Relaxed structures: HfSnSi2O8

In HfSnSi2O8, a fraction x of the Sn atoms was replaced by Ge. Every composition used one cell of 24 atoms with 2 of these sites, and the atoms and the lattice relaxed.

HfGeSi2O8 (I-4m2), relaxed in PBE (VASP):
{"group": "I-4m2", "cell": {"a": 6.429, "c": 6.037}, "sites": [["Ge", "2c", 0, 0.5, 0.25], ["Hf", "2a", 0, 0, 0], ["O", "8i", 0, 0.1916, 0.3165], ["O", "8i", 0, 0.3148, 0.9342], ["Si", "2b", 0, 0, 0.5], ["Si", "2d", 0, 0.5, 0.75]]}
